Relaxed structures from a DFT study of Cl on Sb's site in GaSb (F-43m)

They can include metastable forms and reference structures, such as a clean host or a free molecule. Learned potentials proposed many of the starting structures, and made any amorphous part.

A periodic cell (ClGa27Sb26, charge -1, atomic moments summing to 0.5 μB), relaxed in r2SCAN+rVV10:
54
Lattice="9.157 0 -9.157 0 9.157 -9.157 9.157 9.157 0" pbc="T T T"
Ga 9.738 9.179 -17.721
Sb 13.824 13.818 -16.719
Sb 16.866 16.799 -16.721
Ga 11.62 9.218 -15.828
Ga 15.27 18.295 -15.256
Ga 15.166 12.086 -15.214
Ga 18.244 15.152 -15.178
Sb 13.499 10.46 -13.957
Sb 10.635 7.652 -13.823
Sb 7.638 10.703 -13.74
Sb 16.744 13.583 -13.681
Sb 13.763 16.789 -13.69
Sb 10.733 13.817 -13.626
Ga 12.21 6.213 -12.283
Ga 12.244 12.086 -12.287
Ga 9.164 9.136 -12.22
Ga 15.26 9.302 -12.188
Ga 15.261 15.18 -12.196
Ga 12.196 18.287 -12.177
Ga 18.285 12.089 -12.102
Sb 10.63 4.701 -10.807
Sb 7.591 7.641 -10.707
Sb 13.755 7.666 -10.692
Sb 4.549 10.702 -10.65
Sb 10.673 10.676 -10.682
Sb 13.777 13.584 -10.71
Sb 7.636 13.757 -10.658
Sb 10.735 16.785 -10.582
Sb 17.009 10.464 -10.446
Ga 12.339 3.405 -9.306
Ga 9.132 6.141 -9.165
Ga 12.211 9.151 -9.152
Ga 15.358 12.09 -9.169
Ga 12.287 15.153 -9.202
Ga 15.322 6.19 -9.138
Ga 6.077 9.136 -9.133
Ga 9.159 12.206 -9.139
Cl 10.451 2.825 -7.837
Sb 7.492 4.703 -7.663
Sb 4.476 7.661 -7.653
Sb 10.674 7.634 -7.624
Sb 7.617 10.674 -7.625
Sb 13.738 10.677 -7.615
Sb 10.681 13.736 -7.618
Ga 3.044 3.047 -6.091
Ga 12.215 6.144 -6.079
Ga 6.015 6.215 -6.084
Ga 9.142 9.146 -6.084
Ga 8.985 3.405 -5.948
Sb 4.564 4.601 -4.575
Sb 10.684 10.669 -4.556
Sb 7.602 7.667 -4.534
Ga 6.098 3.078 -3.033
Ga 9.157 6.188 -2.974

A periodic cell (ClGa27Sb26, charge -1, atomic moments summing to 0.6 μB), relaxed in r2SCAN+rVV10:
54
Lattice="9.157 0 -9.157 0 9.157 -9.157 9.157 9.157 0" pbc="T T T"
Ga 15.347 15.346 -18.31
Ga 9.826 9.193 -17.665
Sb 13.835 13.805 -16.742
Sb 16.895 16.808 -16.736
Ga 11.699 9.2 -15.792
Ga 15.286 18.29 -15.273
Ga 18.266 15.157 -15.192
Sb 13.536 10.467 -13.962
Sb 10.668 7.641 -13.828
Sb 7.667 10.694 -13.765
Sb 16.764 13.584 -13.7
Sb 10.752 13.802 -13.668
Sb 13.783 16.782 -13.71
Ga 12.259 12.09 -12.308
Ga 3.07 9.133 -12.199
Ga 9.187 9.13 -12.238
Ga 15.289 9.29 -12.211
Ga 6.14 12.238 -12.213
Ga 15.279 15.177 -12.213
Ga 9.193 15.344 -12.153
Sb 10.65 4.689 -10.829
Sb 7.609 7.639 -10.726
Sb 13.782 7.659 -10.714
Sb 4.588 10.701 -10.679
Sb 10.696 10.669 -10.704
Sb 13.79 13.584 -10.729
Sb 7.668 13.761 -10.675
Sb 10.76 16.805 -10.596
Sb 17.023 10.441 -10.47
Ga 9.154 6.137 -9.189
Ga 12.236 9.143 -9.176
Ga 15.371 12.075 -9.203
Ga 9.183 12.2 -9.16
Ga 12.302 15.155 -9.225
Ga 6.1 9.136 -9.149
Cl 10.393 2.753 -7.95
Sb 7.512 4.691 -7.696
Sb 4.508 7.648 -7.672
Sb 10.695 7.63 -7.648
Sb 7.642 10.672 -7.644
Sb 13.756 10.672 -7.634
Sb 10.699 13.737 -7.635
Ga 3.067 3.05 -6.111
Ga 12.237 6.142 -6.103
Ga 6.046 6.204 -6.107
Ga 9.171 9.145 -6.105
Ga 6.036 12.087 -6.08
Ga 9.007 3.381 -5.994
Sb 4.596 4.596 -4.594
Sb 7.632 7.659 -4.561
Sb 10.709 10.67 -4.575
Ga 3.081 6.198 -3.139
Ga 9.137 12.075 -2.964
Ga 3.206 3.388 -0.182

A periodic cell (ClGa64Sb63, charge -1, atomic moments summing to 0.6 μB), relaxed in r2SCAN+rVV10:
128
Lattice="-12.2093 0 12.2093 0 12.2093 12.2093 -12.2093 12.2093 0" pbc="T T T"
Ga -11.618 12.193 0.583
Ga -9.694 12.198 2.51
Ga -6.152 9.176 3.036
Ga -3.126 6.177 3.052
Sb -10.694 10.655 4.496
Sb -13.697 13.704 4.522
Sb -4.582 4.577 4.572
Sb -7.634 7.618 4.573
Ga -3.025 3.036 6.062
Ga -6.104 6.094 6.104
Ga -0.02 6.157 6.142
Ga -9.171 9.177 6.055
Ga -3.076 9.196 6.117
Ga -12.178 12.159 6.063
Sb -7.635 4.577 7.627
Sb -4.583 7.631 7.626
Sb -10.71 7.668 7.58
Sb -13.756 10.686 7.593
Sb -7.637 10.697 7.583
Sb -10.694 13.72 7.6
Sb -16.797 13.755 7.616
Sb -13.742 16.781 7.621
Ga -3.064 6.091 9.145
Ga -9.155 6.178 9.081
Ga -12.225 9.178 9.134
Ga -6.09 9.198 9.13
Ga -15.287 12.2 9.129
Ga -9.158 12.204 9.131
Ga -12.215 15.24 9.139
Ga -9.159 18.244 9.105
Ga -18.348 15.246 9.179
Ga -12.203 21.371 9.185
Sb -10.727 4.679 10.563
Sb -13.759 7.656 10.658
Sb -7.62 7.661 10.652
Sb -16.823 10.686 10.66
Sb -10.687 10.691 10.67
Sb -4.539 10.692 10.678
Sb -19.888 13.704 10.714
Sb -13.755 13.72 10.661
Sb -7.623 13.72 10.667
Sb -16.795 16.78 10.676
Sb -10.692 16.764 10.672
Sb -13.74 19.821 10.677
Ga -9.009 3.376 12.036
Ga -12.227 6.137 12.188
Ga -6.066 6.157 12.187
Ga -15.281 9.179 12.192
Ga -9.155 9.163 12.192
Ga -18.349 12.163 12.237
Ga -12.216 12.21 12.201
Ga -6.091 12.198 12.2
Ga -15.276 15.24 12.202
Ga -9.147 15.245 12.194
Ga -12.206 18.303 12.209
Ga -6.064 18.251 12.192
Ga -15.231 21.372 12.214
Cl -23.003 14.996 13.62
Sb -13.85 4.68 13.689
Sb -10.696 7.648 13.719
Sb -16.837 7.668 13.707
Sb -19.915 10.657 13.719
Sb -13.746 10.691 13.73
Sb -7.629 10.683 13.729
Sb -16.813 13.719 13.724
Sb -10.686 13.735 13.731
Sb -4.567 13.73 13.727
Sb -13.744 16.765 13.722
Sb -7.629 16.779 13.732
Sb -10.689 19.842 13.727
Sb -16.764 19.855 13.741
Sb -13.673 22.871 13.73
Sb -19.758 16.867 13.77
Ga -9.167 6.136 15.25
Ga -9.169 18.313 15.246
Ga -15.245 24.372 15.212
Ga -12.223 9.162 15.26
Ga -6.102 9.157 15.261
Ga -15.283 12.204 15.261
Ga -9.16 12.204 15.257
Ga -18.397 15.157 15.284
Ga -12.22 15.248 15.268
Ga -6.102 15.248 15.252
Ga -15.312 18.242 15.258
Ga -12.277 21.285 15.307
Ga -12.371 3.375 15.401
Sb -20.096 13.555 16.527
Sb -13.763 7.66 16.796
Sb -16.832 10.695 16.779
Sb -10.689 10.682 16.788
Sb -13.746 13.724 16.793
Sb -7.629 13.73 16.787
Sb -16.838 16.707 16.776
Sb -10.682 16.779 16.786
Sb -13.778 19.735 16.812
Sb -19.835 19.845 16.791
Sb -16.78 22.894 16.783
Sb -22.856 16.867 16.87
Ga -18.42 12.278 18.205
Ga -21.34 15.157 18.228
Ga -9.156 9.158 18.314
Ga -12.217 12.199 18.325
Ga -15.292 15.223 18.338
Ga -9.162 15.248 18.315
Ga -18.326 18.271 18.3
Ga -12.223 18.251 18.35
Ga -15.27 21.327 18.296
Ga -18.31 24.41 18.315
Sb -16.782 13.67 19.844
Sb -10.689 13.731 19.849
Sb -19.85 16.708 19.79
Sb -16.799 19.813 19.825
Sb -19.843 22.894 19.846
Sb -13.739 10.692 19.876
Sb -13.744 16.715 19.878
Sb -22.884 19.855 19.862
Ga -18.288 15.223 21.334
Ga -12.255 15.164 21.439
Ga -15.265 18.29 21.359
Ga -18.327 21.328 21.353
Ga -21.413 24.373 21.38
Ga -15.147 12.279 21.478
Sb -19.81 19.735 22.847
Sb -16.745 16.714 22.881
Sb -22.892 22.866 22.951
Sb -13.476 13.552 23.15
Ga -21.313 21.284 24.349
Ga -15.185 15.164 24.373

A periodic cell (ClGa27Sb26, charge -1, atomic moments summing to 0.6 μB), relaxed in r2SCAN+rVV10:
54
Lattice="9.157 0 -9.157 0 9.157 -9.157 9.157 9.157 0" pbc="T T T"
Ga 15.285 15.297 -18.287
Cl 10.686 10.753 -18.003
Sb 13.723 13.716 -16.787
Sb 16.841 16.838 -16.731
Ga 11.655 9.626 -15.259
Ga 9.72 11.54 -15.266
Ga 9.192 6.119 -15.196
Ga 6.127 9.18 -15.178
Ga 15.237 12.175 -15.234
Ga 12.181 15.215 -15.221
Sb 10.661 13.628 -13.758
Sb 10.621 7.716 -13.658
Sb 7.708 10.663 -13.668
Sb 13.636 10.698 -13.743
Sb 16.75 13.755 -13.737
Sb 13.744 16.746 -13.725
Ga 6.097 6.096 -12.137
Ga 12.252 12.269 -12.125
Ga 9.051 9.075 -12.032
Sb 10.632 4.668 -10.797
Sb 4.664 10.634 -10.785
Sb 16.675 10.707 -10.787
Sb 10.703 16.669 -10.76
Sb 13.735 7.64 -10.676
Sb 10.681 10.682 -10.661
Sb 7.631 13.74 -10.662
Sb 13.774 13.745 -10.554
Sb 7.566 7.547 -10.485
Ga 3.103 6.169 -9.057
Ga 12.217 9.171 -9.129
Ga 9.175 12.216 -9.131
Ga 6.21 3.09 -9.046
Ga 9.149 5.98 -9.03
Ga 6.002 9.131 -9.037
Sb 10.697 7.612 -7.617
Sb 7.625 10.685 -7.623
Sb 13.769 10.677 -7.599
Sb 10.691 13.755 -7.597
Sb 7.912 4.301 -7.405
Sb 4.352 7.846 -7.438
Ga 6.095 6.059 -6.281
Ga 3.064 3.043 -6.089
Ga 9.132 9.117 -6.105
Sb 4.593 4.614 -4.615
Sb 7.57 7.58 -4.633
Sb 10.669 10.661 -4.6
Ga 6.146 3.087 -3.105
Ga 9.12 6.045 -3.132
Ga 3.063 6.172 -3.117
Ga 6.031 9.136 -3.142
Ga 12.192 9.129 -3.079
Ga 9.137 12.193 -3.095
Ga 3.225 3.228 -0.356
Ga 9.009 9.019 -0.301

A periodic cell (ClGa64Sb63, charge +1, atomic moments summing to 0.5 μB), relaxed in r2SCAN+rVV10:
128
Lattice="-12.2093 0 12.2093 0 12.2093 12.2093 -12.2093 12.2093 0" pbc="T T T"
Ga -3.069 3.066 0.017
Ga -6.104 6.104 0.005
Ga -3.071 0.015 3.065
Ga -6.106 3.055 3.058
Ga -0.05 3.093 3.107
Ga -9.149 6.099 3.061
Ga -3.067 6.115 3.066
Ga -6.107 9.159 3.066
Ga -9.049 12.105 3.136
Sb -4.582 4.584 4.582
Sb -7.633 7.636 4.582
Sb -10.726 10.691 4.577
Sb -13.748 13.736 4.591
Ga -6.102 0.004 6.104
Ga -9.152 3.056 6.103
Ga -3.065 3.067 6.118
Ga -12.205 6.106 6.104
Ga -6.106 6.109 6.11
Ga -0.012 6.114 6.118
Ga -15.261 9.16 6.103
Ga -9.149 9.164 6.104
Ga -3.057 9.155 6.109
Ga -12.224 12.225 6.127
Ga -6.108 12.201 6.105
Ga -9.177 15.277 6.125
Sb -7.633 4.582 7.634
Sb -10.685 7.636 7.633
Sb -4.578 7.632 7.633
Sb -13.739 10.684 7.635
Sb -7.632 10.688 7.635
Sb -16.796 13.74 7.637
Sb -10.684 13.738 7.64
Sb -13.738 16.792 7.635
Ga -6.106 3.065 9.16
Ga -15.262 6.106 9.158
Ga -9.15 6.102 9.164
Ga -3.056 6.108 9.16
Ga -18.313 9.157 9.156
Ga -12.21 9.159 9.159
Ga -6.102 9.153 9.156
Ga -0.011 9.157 9.159
Ga -15.264 12.214 9.156
Ga -9.156 12.208 9.163
Ga -3.051 12.202 9.162
Ga -12.215 15.265 9.161
Ga -6.108 15.262 9.16
Ga -9.163 18.313 9.156
Sb -10.711 4.576 10.694
Sb -13.738 7.635 10.682
Sb -7.632 7.634 10.686
Sb -16.782 10.683 10.679
Sb -10.683 10.685 10.684
Sb -4.579 10.686 10.684
Sb -19.832 13.709 10.673
Sb -13.736 13.736 10.684
Sb -7.631 13.738 10.685
Sb -16.791 16.791 10.687
Sb -10.684 16.79 10.684
Sb -13.737 19.846 10.686
Ga -9.099 3.08 12.146
Ga -0.061 12.122 12.113
Ga -12.22 6.119 12.22
Ga -6.111 6.101 12.204
Ga -15.262 9.159 12.211
Ga -9.156 9.16 12.209
Ga -3.046 9.165 12.204
Ga -18.287 12.215 12.205
Ga -12.21 12.209 12.21
Ga -6.107 12.208 12.208
Ga -15.259 15.265 12.205
Ga -9.158 15.262 12.21
Ga -12.216 18.309 12.204
Ga -9.161 21.333 12.208
Cl -22.748 13.617 13.568
Sb -13.741 4.588 13.738
Sb -16.794 7.642 13.734
Sb -10.684 7.639 13.735
Sb -19.829 10.671 13.693
Sb -13.736 10.685 13.736
Sb -7.63 10.687 13.736
Sb -16.777 13.738 13.737
Sb -10.684 13.737 13.735
Sb -4.585 13.739 13.737
Sb -13.736 16.79 13.736
Sb -7.63 16.79 13.736
Sb -16.789 19.845 13.737
Sb -10.681 19.824 13.736
Sb -19.856 16.782 13.761
Sb -13.728 22.907 13.771
Ga -9.169 6.12 15.27
Ga -12.212 9.159 15.265
Ga -6.106 9.158 15.261
Ga -15.258 12.206 15.266
Ga -9.158 12.209 15.261
Ga -18.292 15.268 15.252
Ga -12.209 15.261 15.261
Ga -15.261 18.315 15.256
Ga -12.206 21.338 15.253
Sb -13.737 7.635 16.79
Sb -16.789 10.687 16.79
Sb -10.685 10.687 16.788
Sb -13.735 13.738 16.788
Sb -7.631 13.737 16.788
Sb -19.843 13.782 16.79
Sb -22.893 16.799 16.794
Sb -16.785 16.795 16.79
Sb -10.683 16.79 16.789
Sb -19.839 19.844 16.789
Sb -13.738 19.84 16.789
Sb -16.79 22.894 16.789
Ga -9.16 9.157 18.311
Ga -12.214 12.206 18.313
Ga -15.261 15.26 18.311
Ga -18.316 18.315 18.314
Sb -13.738 10.686 19.843
Sb -16.789 13.744 19.841
Sb -10.684 13.738 19.831
Sb -19.839 16.793 19.843
Sb -13.739 16.795 19.835
Sb -16.786 19.844 19.839
Sb -22.892 19.85 19.844
Sb -19.834 22.889 19.83
Ga -9.149 12.211 21.335
Ga -12.204 15.268 21.343
Sb -13.735 13.778 22.895
Sb -16.79 16.793 22.892
Sb -19.835 19.835 22.887
Sb -22.854 22.883 22.878

A periodic cell (ClGa64Sb63), relaxed in r2SCAN+rVV10:
128
Lattice="-12.2093 0 12.2093 0 12.2093 12.2093 -12.2093 12.2093 0" pbc="T T T"
Ga -11.588 11.977 0.622
Ga -9.69 11.988 2.519
Ga -15.235 12.196 3.037
Ga -6.092 3.032 3.058
Ga -3.099 6.172 3.075
Ga -6.123 9.161 3.073
Sb -13.68 13.734 4.534
Sb -4.575 4.578 4.578
Sb -7.632 7.608 4.581
Sb -10.728 10.613 4.554
Ga -9.152 3.033 6.117
Ga -3.021 3.061 6.084
Ga -6.098 6.098 6.114
Ga -9.14 9.163 6.087
Ga -3.068 9.197 6.132
Ga -18.295 12.209 6.125
Ga -12.185 12.193 6.089
Sb -7.632 4.577 7.635
Sb -4.576 7.634 7.634
Sb -10.698 7.653 7.597
Sb -13.743 10.688 7.609
Sb -7.63 10.7 7.609
Sb -10.679 13.732 7.613
Sb -16.783 13.761 7.636
Sb -13.724 16.791 7.633
Ga -9.135 6.173 9.111
Ga -12.213 9.176 9.145
Ga -6.08 9.197 9.143
Ga -15.273 12.207 9.146
Ga -9.157 12.214 9.149
Ga -9.15 18.236 9.108
Ga -12.207 15.246 9.153
Ga -18.338 15.268 9.19
Ga -15.264 18.308 9.156
Ga -12.217 21.377 9.195
Sb -10.723 4.682 10.6
Sb -13.748 7.654 10.671
Sb -7.61 7.67 10.671
Sb -16.809 10.687 10.675
Sb -10.681 10.689 10.677
Sb -4.543 10.7 10.692
Sb -19.888 13.732 10.742
Sb -13.743 13.726 10.677
Sb -7.616 13.727 10.674
Sb -16.787 16.791 10.694
Sb -10.681 16.761 10.682
Sb -13.728 19.814 10.693
Ga -9.03 3.379 12.085
Ga -12.207 6.164 12.214
Ga -6.053 6.177 12.2
Ga -15.275 9.176 12.207
Ga -9.145 9.179 12.206
Ga -18.33 12.192 12.235
Ga -12.211 12.21 12.208
Ga -6.088 12.215 12.214
Ga -15.267 15.247 12.212
Ga -9.145 15.243 12.208
Ga -6.053 18.232 12.21
Ga -12.196 18.293 12.224
Ga -15.226 21.378 12.205
Sb -13.82 4.682 13.696
Sb -16.821 7.654 13.723
Sb -10.677 7.669 13.742
Sb -19.862 10.616 13.696
Sb -13.741 10.69 13.738
Sb -7.62 10.693 13.739
Sb -16.804 13.732 13.739
Sb -10.681 13.728 13.737
Sb -4.55 13.732 13.735
Cl -22.923 14.799 13.711
Sb -13.736 16.761 13.739
Sb -7.623 16.76 13.746
Sb -10.68 19.832 13.739
Sb -19.756 16.891 13.782
Sb -16.747 19.871 13.758
Sb -13.688 22.835 13.792
Ga -9.147 6.167 15.273
Ga -12.215 9.179 15.277
Ga -15.272 12.213 15.264
Ga -9.152 12.212 15.269
Ga -18.408 15.169 15.288
Ga -12.213 15.242 15.276
Ga -15.314 18.234 15.27
Ga -9.164 18.299 15.256
Ga -12.285 21.233 15.347
Ga -18.296 21.391 15.274
Ga -12.335 3.378 15.39
Sb -20.122 13.56 16.508
Sb -13.75 7.669 16.809
Sb -16.812 10.699 16.791
Sb -10.679 10.693 16.8
Sb -13.746 13.726 16.804
Sb -7.616 13.722 16.802
Sb -16.846 16.703 16.79
Sb -10.674 16.76 16.796
Sb -13.788 19.699 16.849
Sb -19.817 19.867 16.811
Sb -16.759 22.901 16.803
Sb -22.847 16.891 16.872
Ga -18.427 12.254 18.204
Ga -21.338 15.172 18.224
Ga -12.206 12.214 18.332
Ga -15.29 15.234 18.341
Ga -18.314 18.289 18.314
Ga -15.258 21.335 18.316
Ga -21.355 21.391 18.334
Ga -12.22 6.176 18.366
Ga -12.211 18.228 18.371
Sb -16.787 13.672 19.841
Sb -19.836 16.707 19.784
Sb -16.784 19.811 19.844
Sb -13.728 10.7 19.876
Sb -10.683 13.733 19.868
Sb -13.736 16.703 19.901
Sb -22.871 19.871 19.881
Sb -19.825 22.9 19.87
Ga -18.289 15.233 21.34
Ga -15.254 18.29 21.375
Ga -18.313 21.333 21.373
Ga -21.384 24.407 21.393
Ga -15.143 12.261 21.487
Ga -12.242 15.167 21.468
Sb -19.784 19.705 22.845
Sb -16.732 16.708 22.89
Sb -22.84 22.839 22.937
Sb -13.449 13.553 23.182
Ga -21.286 21.241 24.347
Ga -15.166 15.171 24.385

A periodic cell (ClGa27Sb26, charge +2), relaxed in HSE06:
54
Lattice="9.157 0 -9.157 0 9.157 -9.157 9.157 9.157 0" pbc="T T T"
Cl 10.692 10.348 -16.855
Sb 13.774 13.771 -16.719
Sb 16.796 16.783 -16.743
Sb 10.635 7.618 -13.736
Sb 7.599 10.646 -13.704
Sb 13.729 10.714 -13.743
Sb 16.783 13.745 -13.727
Sb 10.749 13.776 -13.689
Sb 13.754 16.803 -13.73
Ga 6.11 6.113 -12.209
Ga 9.178 9.17 -12.179
Ga 12.215 12.191 -12.172
Sb 10.618 4.607 -10.72
Sb 7.63 7.643 -10.695
Sb 13.732 7.634 -10.681
Sb 4.601 10.635 -10.711
Sb 10.69 10.687 -10.663
Sb 16.809 10.704 -10.669
Sb 7.638 13.74 -10.674
Sb 13.751 13.74 -10.692
Sb 10.726 16.78 -10.684
Ga 9.159 6.149 -9.152
Ga 12.212 9.151 -9.158
Ga 9.156 12.207 -9.159
Ga 15.231 12.18 -9.164
Ga 12.203 15.217 -9.162
Ga 9.137 18.234 -9.186
Ga 6.139 9.162 -9.145
Sb 7.584 4.612 -7.694
Sb 4.579 7.613 -7.687
Sb 10.685 7.648 -7.633
Sb 7.65 10.684 -7.63
Sb 13.716 10.685 -7.635
Sb 10.685 13.717 -7.636
Ga 6.087 6.123 -6.088
Ga 12.21 6.157 -6.102
Ga 9.156 9.149 -6.107
Ga 15.238 9.169 -6.125
Ga 6.144 12.191 -6.1
Ga 12.208 12.206 -6.107
Ga 9.164 15.218 -6.114
Ga 3.122 9.044 -6.045
Ga 8.906 3.329 -5.849
Sb 4.566 4.581 -4.59
Sb 7.632 7.635 -4.583
Sb 10.679 10.681 -4.601
Ga 3.067 6.118 -3.063
Ga 12.193 9.16 -3.087
Ga 9.154 12.186 -3.088
Ga 6.098 3.09 -3.047
Ga 9.139 6.126 -3.034
Ga 6.109 9.137 -3.049
Ga 3.278 3.29 -0.221
Ga 6.121 6.123 -0.013

A periodic cell (ClGa27Sb26, charge +1, net moment 1 μB), relaxed in HSE06:
54
Lattice="9.157 0 -9.157 0 9.157 -9.157 9.157 9.157 0" pbc="T T T"
Cl 10.654 10.399 -16.812
Sb 13.751 13.763 -16.766
Sb 16.789 16.782 -16.747
Sb 10.641 7.626 -13.736
Sb 7.631 10.69 -13.733
Sb 13.724 10.712 -13.75
Sb 16.782 13.731 -13.724
Sb 10.709 13.765 -13.721
Sb 13.746 16.804 -13.727
Ga 6.109 6.112 -12.209
Ga 9.154 9.176 -12.198
Ga 12.204 12.213 -12.199
Sb 10.664 4.608 -10.697
Sb 7.628 7.647 -10.69
Sb 13.733 7.645 -10.683
Sb 4.581 10.691 -10.686
Sb 10.687 10.688 -10.68
Sb 16.806 10.709 -10.666
Sb 7.636 13.743 -10.681
Sb 13.751 13.732 -10.692
Sb 10.724 16.782 -10.682
Ga 9.157 6.137 -9.161
Ga 6.118 9.177 -9.165
Ga 12.209 9.161 -9.154
Ga 9.155 12.206 -9.162
Ga 12.211 15.221 -9.16
Ga 9.127 18.229 -9.187
Ga 6.1 3.052 -9.145
Sb 7.621 4.608 -7.654
Sb 4.58 7.626 -7.679
Sb 10.686 7.643 -7.629
Sb 7.636 10.688 -7.63
Sb 13.735 10.685 -7.631
Sb 10.684 13.72 -7.632
Ga 6.099 0.016 -6.098
Ga 6.093 6.121 -6.093
Ga 12.218 6.136 -6.099
Ga 3.098 9.059 -6.061
Ga 9.161 9.162 -6.107
Ga 6.118 12.213 -6.113
Ga 12.213 12.202 -6.103
Ga 9.158 15.223 -6.104
Ga 9.081 3.153 -6.029
Sb 4.571 4.587 -4.588
Sb 7.632 7.644 -4.585
Sb 10.684 10.686 -4.581
Ga 3.06 0.016 -3.06
Ga 0.013 3.053 -3.058
Ga 6.103 3.083 -3.056
Ga 3.068 6.122 -3.064
Ga 6.108 9.152 -3.051
Ga 9.142 6.123 -3.044
Ga 3.127 3.15 -0.076
Ga 6.116 6.123 -0.017

A periodic cell (ClGa27Sb26), relaxed in HSE06:
54
Lattice="9.157 0 -9.157 0 9.157 -9.157 9.157 9.157 0" pbc="T T T"
Cl 10.602 11.693 -16.872
Sb 13.853 13.834 -16.712
Sb 16.859 16.748 -16.694
Ga 6.146 9.163 -15.25
Sb 13.497 10.427 -13.984
Sb 10.612 7.566 -13.784
Sb 7.686 10.731 -13.768
Sb 16.737 13.549 -13.696
Sb 13.798 16.811 -13.688
Sb 10.768 13.834 -13.626
Ga 12.256 12.059 -12.319
Ga 9.163 9.139 -12.238
Ga 3.075 9.158 -12.182
Ga 15.256 9.245 -12.224
Ga 6.122 12.225 -12.202
Ga 15.27 15.164 -12.213
Sb 10.602 4.66 -10.803
Sb 7.588 7.644 -10.733
Sb 13.762 7.646 -10.711
Sb 10.697 10.653 -10.709
Sb 13.791 13.55 -10.742
Sb 7.662 13.735 -10.664
Sb 4.554 10.729 -10.64
Sb 10.793 16.743 -10.621
Sb 17.01 10.411 -10.473
Ga 12.333 3.431 -9.282
Ga 9.137 6.16 -9.185
Ga 6.086 9.144 -9.159
Ga 12.229 9.138 -9.168
Ga 15.371 12.048 -9.215
Ga 9.171 12.163 -9.159
Ga 12.299 15.081 -9.226
Ga 0.653 8.899 -8.518
Sb 7.52 4.662 -7.72
Sb 4.541 7.572 -7.709
Sb 10.691 7.632 -7.637
Sb 7.621 10.656 -7.63
Sb 13.766 10.657 -7.638
Sb 10.694 13.686 -7.63
Ga 2.498 8.923 -6.666
Ga 6.06 6.152 -6.09
Ga 12.246 6.174 -6.076
Ga 9.159 9.137 -6.098
Ga 6.004 12.054 -6.073
Ga 12.221 12.163 -6.104
Ga 9.043 3.432 -5.993
Ga 9.093 15.082 -6.032
Sb 4.577 4.566 -4.591
Sb 7.617 7.648 -4.56
Sb 10.686 10.657 -4.559
Ga 3.074 6.148 -3.108
Ga 9.156 6.174 -2.985
Ga 9.107 12.049 -2.957
Ga 6.181 6.173 -0.014

A periodic cell (ClGa27Sb26, charge -1, net moment 1 μB), relaxed in HSE06:
54
Lattice="9.157 0 -9.157 0 9.157 -9.157 9.157 9.157 0" pbc="T T T"
Cl 10.661 11.972 -16.811
Sb 13.865 13.805 -16.74
Sb 16.891 16.772 -16.741
Ga 11.634 9.173 -15.843
Ga 15.295 18.257 -15.267
Ga 12.234 15.264 -15.247
Sb 13.504 10.412 -13.978
Sb 10.657 7.614 -13.831
Sb 7.658 10.669 -13.749
Sb 16.759 13.545 -13.707
Sb 13.783 16.755 -13.699
Sb 10.74 13.809 -13.616
Ga 12.254 12.05 -12.315
Ga 9.175 9.089 -12.233
Ga 15.265 9.277 -12.218
Ga 6.12 12.208 -12.208
Ga 15.272 15.132 -12.211
Ga 12.216 18.254 -12.184
Ga 9.165 15.332 -12.131
Sb 10.641 4.637 -10.806
Sb 7.603 7.594 -10.719
Sb 13.773 7.637 -10.72
Sb 10.691 10.635 -10.705
Sb 4.579 10.67 -10.669
Sb 13.777 13.546 -10.723
Sb 7.653 13.727 -10.668
Sb 10.743 16.766 -10.589
Sb 17.017 10.415 -10.463
Ga 9.152 6.097 -9.174
Ga 12.229 9.112 -9.171
Ga 15.366 12.045 -9.199
Ga 9.174 12.16 -9.157
Ga 12.291 15.119 -9.217
Ga 6.191 15.333 -9.158
Ga 6.092 9.092 -9.148
Ga 0.587 9.156 -8.585
Sb 7.517 4.643 -7.684
Sb 4.493 7.62 -7.666
Sb 10.69 7.6 -7.634
Sb 7.624 10.638 -7.638
Sb 13.759 10.635 -7.63
Sb 10.695 13.691 -7.63
Ga 6.037 6.169 -6.105
Ga 9.153 9.113 -6.097
Ga 6.012 12.046 -6.073
Ga 12.218 12.158 -6.104
Ga 9.104 15.121 -6.037
Ga 9.005 3.379 -5.945
Sb 4.576 4.566 -4.59
Sb 7.608 7.636 -4.551
Sb 10.696 10.632 -4.564
Ga 3.061 6.165 -3.128
Ga 9.125 12.044 -2.96
Ga 3.227 3.376 -0.164

A periodic cell (ClGa27Sb26, charge -2), relaxed in HSE06:
54
Lattice="9.157 0 -9.157 0 9.157 -9.157 9.157 9.157 0" pbc="T T T"
Ga 15.344 15.349 -18.303
Ga 9.721 9.392 -17.762
Sb 13.862 13.783 -16.766
Sb 16.91 16.827 -16.8
Cl 10.749 12.177 -16.729
Ga 11.618 9.375 -15.843
Ga 12.214 15.209 -15.257
Ga 15.278 18.224 -15.289
Ga 18.254 15.19 -15.2
Sb 13.497 10.393 -13.976
Sb 10.703 7.652 -13.843
Sb 7.623 10.622 -13.722
Sb 16.764 13.566 -13.726
Sb 13.758 16.724 -13.717
Sb 10.707 13.778 -13.611
Ga 12.2 6.167 -12.275
Ga 12.253 12.044 -12.311
Ga 9.181 9.052 -12.222
Ga 15.246 9.335 -12.227
Ga 6.113 12.209 -12.204
Ga 15.261 15.125 -12.211
Ga 12.189 18.221 -12.192
Ga 9.175 15.348 -12.131
Sb 10.656 4.594 -10.804
Sb 7.612 7.554 -10.699
Sb 13.775 7.645 -10.728
Sb 4.596 10.623 -10.692
Sb 10.674 10.635 -10.698
Sb 13.746 13.566 -10.707
Sb 7.649 13.741 -10.67
Sb 10.681 16.818 -10.563
Sb 16.994 10.391 -10.479
Ga 9.158 6.035 -9.161
Ga 12.219 9.1 -9.174
Ga 15.352 12.042 -9.219
Ga 12.28 15.191 -9.21
Ga 6.095 9.056 -9.129
Ga 9.168 12.176 -9.147
Sb 7.515 4.597 -7.662
Sb 10.681 7.577 -7.636
Sb 4.472 7.662 -7.604
Sb 7.62 10.635 -7.635
Sb 13.747 10.634 -7.633
Sb 10.686 13.732 -7.629
Ga 6.042 6.168 -6.115
Ga 9.147 9.1 -6.093
Ga 6.002 12.045 -6.063
Ga 12.204 12.172 -6.113
Ga 8.976 3.308 -5.915
Sb 4.57 4.57 -4.588
Sb 10.688 10.635 -4.566
Sb 7.59 7.645 -4.539
Ga 9.098 12.042 -2.966
Ga 3.244 3.31 -0.183
